Relaxed structures: CoNi3

One point defect at a time was put into CoNi3: Ni-on-Co antisite; Co-on-Ni antisite (site 1 of 2); Ni vacancy (site 2 of 2). The perfect cell has 32 atoms. Its lattice was held, and the atoms relaxed.

A neutral Ni-on-Co antisite in CoNi3 (I4/mmm), 32-atom cell, spin-polarized, relaxed in PBEsol (VASP):
{"group": "P4/mmm", "cell": {"a": 6.903, "c": 6.959}, "sites": [["Co", "1c", 0.5, 0.5, 0], ["Co", "2f", 0, 0.5, 0], ["Co", "4k", 0.2501, 0.2501, 0.5], ["Ni", "1a", 0, 0, 0], ["Ni", "1b", 0, 0, 0.5], ["Ni", "1d", 0.5, 0.5, 0.5], ["Ni", "2e", 0, 0.5, 0.5], ["Ni", "4j", 0.2509, 0.2509, 0], ["Ni", "8s", 0, 0.2504, 0.2505], ["Ni", "8t", 0.2501, 0.5, 0.2501]]}

A neutral Co-on-Ni antisite (site 1 of 2) in CoNi3 (I4/mmm), 32-atom cell, spin-polarized, relaxed in PBEsol (VASP):
{"group": "P4/mmm", "cell": {"a": 6.903, "c": 6.959}, "sites": [["Co", "1a", 0, 0, 0], ["Co", "1b", 0, 0, 0.5], ["Co", "1c", 0.5, 0.5, 0], ["Co", "2f", 0, 0.5, 0], ["Co", "4k", 0.2493, 0.2493, 0.5], ["Ni", "1d", 0.5, 0.5, 0.5], ["Ni", "2e", 0, 0.5, 0.5], ["Ni", "4j", 0.2499, 0.2499, 0], ["Ni", "8s", 0, 0.2492, 0.2502], ["Ni", "8t", 0.2498, 0.5, 0.2499]]}

A neutral Ni vacancy (site 2 of 2) in CoNi3 (I4/mmm), 32-atom cell, spin-polarized, relaxed in PBEsol (VASP):
{"group": "P-4m2", "cell": {"a": 6.903, "c": 6.959}, "sites": [["Co", "4j", 0, 0.2478, 0.2528], ["Co", "4k", 0.249, 0.5, 0.7496], ["Ni", "1a", 0, 0, 0], ["Ni", "1b", 0.5, 0.5, 0], ["Ni", "1c", 0.5, 0.5, 0.5], ["Ni", "2g", 0, 0.5, 0.0019], ["Ni", "2g", 0, 0.5, 0.5006], ["Ni", "4h", 0.2497, 0.2497, 0], ["Ni", "4i", 0.2474, 0.2474, 0.5], ["Ni", "4j", 0, 0.2464, 0.7475], ["Ni", "4k", 0.2503, 0.5, 0.2507]]}
